Relaxed structures: CdSiN2

Biaxial strain was applied to CdSiN2 in the (0001) plane. Positive strain is tensile. Indices refer to the conventional cell of the ordered crystal (R3m). The atoms and the rest of the lattice relaxed, so that the only stress is the imposed one.

CdSiN2 (R3m), -1% biaxial strain in the (0001) plane, relaxed in PBEsol (VASP):
{"group": "R3m", "cell": {"a": 3.101, "c": 17.219}, "sites": [["Cd", "3a", 0, 0, 0.5576], ["N", "3a", 0, 0, 0.4254], ["N", "3a", 0, 0, 0.9599], ["Si", "3a", 0, 0, 0.0544]]}

CdSiN2 (R3m), -0.5% biaxial strain in the (0001) plane, relaxed in PBEsol (VASP):
{"group": "R3m", "cell": {"a": 3.117, "c": 17.174}, "sites": [["Cd", "3a", 0, 0, 0.393], ["N", "3a", 0, 0, 0.2604], ["N", "3a", 0, 0, 0.7947], ["Si", "3a", 0, 0, 0.8896]]}

CdSiN2 (R3m), +0.5% biaxial strain in the (0001) plane, relaxed in PBEsol (VASP):
{"group": "R3m", "cell": {"a": 3.148, "c": 17.084}, "sites": [["Cd", "3a", 0, 0, 0.4415], ["N", "3a", 0, 0, 0.0409], ["N", "3a", 0, 0, 0.5749], ["Si", "3a", 0, 0, 0.9453]]}

CdSiN2 (R3m), +1% biaxial strain in the (0001) plane, relaxed in PBEsol (VASP):
{"group": "R3m", "cell": {"a": 3.164, "c": 17.039}, "sites": [["Cd", "3a", 0, 0, 0.6061], ["N", "3a", 0, 0, 0.206], ["N", "3a", 0, 0, 0.7399], ["Si", "3a", 0, 0, 0.1101]]}

CdSiN2 (R3m), +1% biaxial strain in the (0001) plane, other dimensions held, relaxed in PBEsol (VASP):
{"group": "R3m", "cell": {"a": 3.164, "c": 17.129}, "sites": [["Cd", "3a", 0, 0, 0.606], ["N", "3a", 0, 0, 0.2058], ["N", "3a", 0, 0, 0.7399], ["Si", "3a", 0, 0, 0.1103]]}
